Relaxed structures: KTi2TaO6

Hydrostatic pressure was applied to KTi2TaO6. The atoms and the lattice relaxed at each pressure.

KTi2TaO6 (P4mm), spin-polarized, not the ground state, unstable to distortion according to a learned potential, relaxed in PBE:
{"group": "P4mm", "cell": {"a": 3.822, "c": 9.8}, "sites": [["K", "1b", 0.5, 0.5, 0.217], ["O", "1a", 0, 0, 0.3199], ["O", "1a", 0, 0, 0.7659], ["O", "2c", 0, 0.5, 0.0044], ["O", "2c", 0, 0.5, 0.5549], ["Ta", "1a", 0, 0, 0.9517], ["Ti", "1a", 0, 0, 0.4944], ["Ti", "1b", 0.5, 0.5, 0.6326]]}

KTi2TaO6 (P4mm), at 5 GPa, spin-polarized, not the ground state, relaxed in PBE:
{"group": "P4mm", "cell": {"a": 3.901, "c": 8.111}, "sites": [["K", "1b", 0.5, 0.5, 0.2411], ["O", "1a", 0, 0, 0.2727], ["O", "1a", 0, 0, 0.7587], ["O", "2c", 0, 0.5, 0.0164], ["O", "2c", 0, 0.5, 0.5373], ["Ta", "1a", 0, 0, 0.9887], ["Ti", "1a", 0, 0, 0.4914], ["Ti", "1b", 0.5, 0.5, 0.6398]]}

KTi2TaO6 (P4mm), at 5 GPa, spin-polarized, not the ground state, relaxed in r2SCAN:
{"group": "P4mm", "cell": {"a": 3.878, "c": 7.985}, "sites": [["K", "1b", 0.5, 0.5, 0.2451], ["O", "1a", 0, 0, 0.2687], ["O", "1a", 0, 0, 0.7579], ["O", "2c", 0, 0.5, 0.0152], ["O", "2c", 0, 0.5, 0.5328], ["Ta", "1a", 0, 0, 0.9913], ["Ti", "1a", 0, 0, 0.4908], ["Ti", "1b", 0.5, 0.5, 0.6501]]}

KTi2TaO6 (P4mm), at 10 GPa, spin-polarized, not the ground state, relaxed in PBE:
{"group": "P4mm", "cell": {"a": 3.875, "c": 7.949}, "sites": [["K", "1b", 0.5, 0.5, 0.2447], ["O", "1a", 0, 0, 0.2679], ["O", "1a", 0, 0, 0.7558], ["O", "2c", 0, 0.5, 0.015], ["O", "2c", 0, 0.5, 0.5356], ["Ta", "1a", 0, 0, 0.9914], ["Ti", "1a", 0, 0, 0.4921], ["Ti", "1b", 0.5, 0.5, 0.6469]]}

KTi2TaO6 (P4mm), at 10 GPa, spin-polarized, not the ground state, relaxed in r2SCAN:
{"group": "P4mm", "cell": {"a": 3.854, "c": 7.865}, "sites": [["K", "1b", 0.5, 0.5, 0.2473], ["O", "1a", 0, 0, 0.2659], ["O", "1a", 0, 0, 0.7556], ["O", "2c", 0, 0.5, 0.0137], ["O", "2c", 0, 0.5, 0.5323], ["Ta", "1a", 0, 0, 0.9928], ["Ti", "1a", 0, 0, 0.492], ["Ti", "1b", 0.5, 0.5, 0.6545]]}

KTi2TaO6 (P4mm), at 15 GPa, spin-polarized, not the ground state, relaxed in PBE:
{"group": "P4mm", "cell": {"a": 3.851, "c": 7.846}, "sites": [["K", "1b", 0.5, 0.5, 0.2468], ["O", "1a", 0, 0, 0.2654], ["O", "1a", 0, 0, 0.7538], ["O", "2c", 0, 0.5, 0.0139], ["O", "2c", 0, 0.5, 0.5347], ["Ta", "1a", 0, 0, 0.9926], ["Ti", "1a", 0, 0, 0.4927], ["Ti", "1b", 0.5, 0.5, 0.6513]]}

KTi2TaO6 (P4mm), at 15 GPa, spin-polarized, not the ground state, relaxed in r2SCAN:
{"group": "P4mm", "cell": {"a": 3.831, "c": 7.779}, "sites": [["K", "1b", 0.5, 0.5, 0.2488], ["O", "1a", 0, 0, 0.264], ["O", "1a", 0, 0, 0.754], ["O", "2c", 0, 0.5, 0.0125], ["O", "2c", 0, 0.5, 0.5319], ["Ta", "1a", 0, 0, 0.9935], ["Ti", "1a", 0, 0, 0.4925], ["Ti", "1b", 0.5, 0.5, 0.6581]]}
